Magnetic moments of Na4LuCrO5 (Cmcm)

The starting structure is that of Na4AuCoO5 (Cmcm), with Co replaced by Cr, and Au replaced by Lu.

VASP relaxed the atoms and the lattice in PBE+U, with PBE PAW potentials (O, Na_pv, Cr_pv, Lu_3), a 520 eV cutoff, Gaussian smearing of 0.05 eV, U = 3.7 eV on Cr d and 5×5×2 k-points along the computed cell's own vectors. r2SCAN was run once at that geometry, with no U, from the same starting spins. Its potential for Cr has the 3p shell in the core. The spins are collinear and spin–orbit coupling is left out, so no moment has an orbital part. An atom's moment is the part within a sphere round it, so the atoms' moments needn't add up to the cell's. In a test, such moments on V to Ni lay typically 0.2 to 0.4 μB from measured ordered moments. In a test, a search of spin orders like the one below ended with antiparallel spins for three in four known antiferromagnets, and with parallel ones for seven in eight ferromagnets.

Computing times, on virtual CPUs of a shared server
Method | k-points | Work | Runs | Total CPU time
PBE+U (VASP) | 5×5×2 | 1 cell of 22 atoms, relaxed | 3 | 92 min
r2SCAN (VASP) | 5×5×2 | 1 cell of 22 atoms, fixed geometry | 1 | 63 min
A total includes any relaxation, mostly from another method's geometry, and further runs for band edges, spin states, other properties or references, whose cells and meshes can differ.

A machine-learned potential finds that the relaxed structure, once disturbed, distorts and gains about 120 meV per atom or more. With the Lu_3 pseudopotential, Lu's bonds to O and F come out up to about 1% shorter than in all-electron runs with the same functional, and volumes up to 4% smaller. The PBE+U formation energy is against the pure elements, each relaxed by the same method but with no U on Cr. It includes the fitted corrections of Wang et al. (2021) that the Materials Project uses: −0.687 eV for each O and −1.999 eV for each Cr. In a test on known compounds, such values lay typically 0.05 eV per atom from measured enthalpies, and over 0.18 in one case of ten. It doesn't show whether the crystal is stable against other compounds.

Property | Method and value
Net spin moment of the 22-atom cell | PBE+U gives 6.00 μB, r2SCAN gives 6.00 μB
Formation energy | PBE+U gives −2.171 eV/atom
Volume | PBE+U gives 13.95 Å³ per atom

In PBE+U the state given has parallel spins, and a gap at the computed k-points. Its spins started with sizes of 4 μB on Cr. The crystal was first relaxed from a start with parallel spins, and one other pattern of signs was then tried at that geometry. The first state is the one given. The other had antiparallel spins that cancel, and lay within 1 meV per atom of Cr of it, above or below. So small a difference leaves the true order open. The relaxation kept the symmetry of the atoms and their starting spins. Any distortions of under 0.02 Å were then averaged out.

The crystal is orthorhombic, Cmcm (No. 63), with a = 10.438 Å, b = 5.585 Å, c = 10.528 Å. These and the sites are of the conventional cell, and the computed one has 22 atoms.

Element | Site | Position | Spin moment in PBE+U (μB) | Spin moment in r2SCAN (μB)
O | 16h | 0.1348, 0.1831, 0.1171 | −0.01 | 0.00
O | 4c | 0, 0.6359, 1/4 | −0.01 | 0.01
Na | 8g | 0.3039, 0.3398, 1/4 | 0.00 | 0.00
Na | 8e | 0.3088, 0, 0 | 0.00 | 0.00
Cr | 4c | 0, 0.2854, 1/4 | 2.91 | 2.82
Lu | 4a | 0, 0, 0 | 0.01 | 0.01